Relaxed structures: Pd3Ni

In Pd3Ni, every Ni atom was replaced by Co or Ir. Each began in the structure of Pd3Ni, and the atoms and the lattice relaxed within its symmetry.

Pd3Ni (C2/c), spin-polarized, relaxed in r2SCAN (VASP):
{"group": "C2/c", "cell": {"a": 9.402, "b": 5.429, "c": 4.74, "beta": 110.54}, "sites": [["Ni", "4e", 0, 0.3749, 0.75], ["Pd", "4e", 0, 0.1311, 0.25], ["Pd", "8f", 0.2448, 0.3791, 0.2385]]}

Pd3Ni (C2/c), spin-polarized, relaxed in LDA (SIESTA):
{"group": "C2/c", "cell": {"a": 9.221, "b": 5.318, "c": 4.627, "beta": 110.27}, "sites": [["Ni", "4e", 0, 0.3771, 0.25], ["Pd", "4e", 0, 0.1321, 0.75], ["Pd", "8f", 0.2458, 0.378, 0.7405]]}

Pd3Co (C2/c), spin-polarized, relaxed in r2SCAN (VASP):
{"group": "C2/c", "cell": {"a": 9.466, "b": 5.435, "c": 4.747, "beta": 110.46}, "sites": [["Co", "4e", 0, 0.3671, 0.25], ["Pd", "4e", 0, 0.1353, 0.75], ["Pd", "8f", 0.2455, 0.3806, 0.7413]]}

Pd3Co (C2/c), spin-polarized, relaxed in PBEsol (VASP):
{"group": "C2/c", "cell": {"a": 9.301, "b": 5.381, "c": 4.659, "beta": 109.9}, "sites": [["Co", "4e", 0, 0.3802, 0.75], ["Pd", "4e", 0, 0.1318, 0.25], ["Pd", "8f", 0.2457, 0.3778, 0.2398]]}

Pd3Co (C2/c), spin-polarized, relaxed in LDA (SIESTA):
{"group": "C2/c", "cell": {"a": 9.226, "b": 5.332, "c": 4.619, "beta": 110.04}, "sites": [["Co", "4e", 0, 0.3812, 0.75], ["Pd", "4e", 0, 0.1316, 0.25], ["Pd", "8f", 0.2454, 0.3777, 0.2395]]}

Pd3Ir (C2/c), relaxed in PBEsol (VASP):
{"group": "C2/c", "cell": {"a": 9.455, "b": 5.471, "c": 4.717, "beta": 109.81}, "sites": [["Ir", "4e", 0, 0.3857, 0.75], ["Pd", "4e", 0, 0.123, 0.25], ["Pd", "8f", 0.2483, 0.3722, 0.2447]]}

Pd3Ir (C2/c), relaxed in LDA (SIESTA):
{"group": "C2/c", "cell": {"a": 9.379, "b": 5.422, "c": 4.683, "beta": 109.86}, "sites": [["Ir", "4e", 0, 0.3852, 0.75], ["Pd", "4e", 0, 0.1226, 0.25], ["Pd", "8f", 0.2485, 0.3721, 0.2453]]}

Pd3Ir (C2/c), held on the lattice of Pd3Ni, relaxed in r2SCAN (VASP):
{"group": "C2/c", "cell": {"a": 9.403, "b": 5.429, "c": 4.739, "beta": 110.54}, "sites": [["Ir", "4e", 0, 0.3857, 0.75], ["Pd", "4e", 0, 0.1219, 0.25], ["Pd", "8f", 0.2486, 0.3715, 0.2454]]}

Pd3Ir (C2/c), held on the lattice of Pd3Ni, relaxed in PBEsol (VASP):
{"group": "C2/c", "cell": {"a": 9.304, "b": 5.363, "c": 4.672, "beta": 110.27}, "sites": [["Ir", "4e", 0, 0.384, 0.25], ["Pd", "4e", 0, 0.1223, 0.75], ["Pd", "8f", 0.2488, 0.372, 0.746]]}

Pd3Ir (C2/c), held on the lattice of Pd3Ni, relaxed in LDA (SIESTA):
{"group": "C2/c", "cell": {"a": 9.222, "b": 5.318, "c": 4.627, "beta": 110.28}, "sites": [["Ir", "4e", 0, 0.3834, 0.25], ["Pd", "4e", 0, 0.1224, 0.75], ["Pd", "8f", 0.249, 0.3721, 0.7465]]}
